Relaxed structures: Ti6O

In Ti6O, every Ti atom was replaced by Cr, Sn or Hf. Each began in the structure of Ti6O, and the atoms and the lattice relaxed within its symmetry.

Ti6O (P-31m), relaxed in optB86b-vdW+U (VASP):
{"group": "P-31m", "cell": {"a": 5.187, "c": 4.809}, "sites": [["O", "1a", 0, 0, 0], ["Ti", "6k", 0, 0.332, 0.2601]]}

Cr6O (P-31m), relaxed in PBEsol (our DFT code):
{"group": "P-31m", "cell": {"a": 4.521, "c": 4.189}, "sites": [["Cr", "6k", 0, 0.3535, 0.2523], ["O", "1a", 0, 0, 0]]}

Sn6O (P-31m), unstable to distortion according to a learned potential, relaxed in optB86b-vdW+U (VASP):
{"group": "P-31m", "cell": {"a": 6.028, "c": 5.395}, "sites": [["O", "1a", 0, 0, 0], ["Sn", "6k", 0, 0.3458, 0.2493]]}

Sn6O (P-31m), unstable to distortion according to a learned potential, relaxed in r2SCAN (VASP):
{"group": "P-31m", "cell": {"a": 6.195, "c": 5.116}, "sites": [["O", "1a", 0, 0, 0], ["Sn", "6k", 0, 0.3443, 0.2454]]}

Sn6O (P-31m), unstable to distortion according to a learned potential, relaxed in r2SCAN-L (VASP):
{"group": "P-31m", "cell": {"a": 6.086, "c": 5.357}, "sites": [["O", "1a", 0, 0, 0], ["Sn", "6k", 0, 0.3455, 0.2461]]}

Sn6O (P-31m), unstable to distortion according to a learned potential, relaxed in HSE06 (our DFT code):
{"group": "P-31m", "cell": {"a": 6.108, "c": 5.227}, "sites": [["O", "1a", 0, 0, 0], ["Sn", "6k", 0, 0.3442, 0.2468]]}

Sn6O (P-31m), unstable to distortion according to a learned potential, relaxed in LDA (CP2K):
{"group": "P-31m", "cell": {"a": 5.944, "c": 5.273}, "sites": [["O", "1a", 0, 0, 0], ["Sn", "6k", 0, 0.3495, 0.2492]]}

Hf6O (P-31m), relaxed in PBEsol (our DFT code):
{"group": "P-31m", "cell": {"a": 5.499, "c": 5.064}, "sites": [["Hf", "6k", 0, 0.3334, 0.2564], ["O", "1a", 0, 0, 0]]}

Hf6O (P-31m), relaxed in r2SCAN (VASP):
{"group": "P-31m", "cell": {"a": 5.543, "c": 5.082}, "sites": [["Hf", "6k", 0, 0.3321, 0.2564], ["O", "1a", 0, 0, 0]]}

Hf6O (P-31m), relaxed in r2SCAN-L (VASP):
{"group": "P-31m", "cell": {"a": 5.548, "c": 5.098}, "sites": [["Hf", "6k", 0, 0.3327, 0.2565], ["O", "1a", 0, 0, 0]]}

Hf6O (P-31m), relaxed in HSE06 (our DFT code):
{"group": "P-31m", "cell": {"a": 5.573, "c": 5.115}, "sites": [["Hf", "6k", 0, 0.3317, 0.2582], ["O", "1a", 0, 0, 0]]}

Hf6O (P-31m), held on the lattice of Ti6O, relaxed in PBEsol (our DFT code):
{"group": "P-31m", "cell": {"a": 5.052, "c": 4.691}, "sites": [["Hf", "6k", 0, 0.3395, 0.2568], ["O", "1a", 0, 0, 0]]}

Hf6O (P-31m), held on the lattice of Ti6O, relaxed in r2SCAN (VASP):
{"group": "P-31m", "cell": {"a": 5.11, "c": 4.733}, "sites": [["Hf", "6k", 0, 0.338, 0.2568], ["O", "1a", 0, 0, 0]]}

Hf6O (P-31m), held on the lattice of Ti6O, relaxed in r2SCAN-L (VASP):
{"group": "P-31m", "cell": {"a": 5.104, "c": 4.731}, "sites": [["Hf", "6k", 0, 0.3384, 0.2568], ["O", "1a", 0, 0, 0]]}

Hf6O (P-31m), held on the lattice of Ti6O, relaxed in HSE06 (our DFT code):
{"group": "P-31m", "cell": {"a": 5.078, "c": 4.715}, "sites": [["Hf", "6k", 0, 0.3381, 0.2578], ["O", "1a", 0, 0, 0]]}
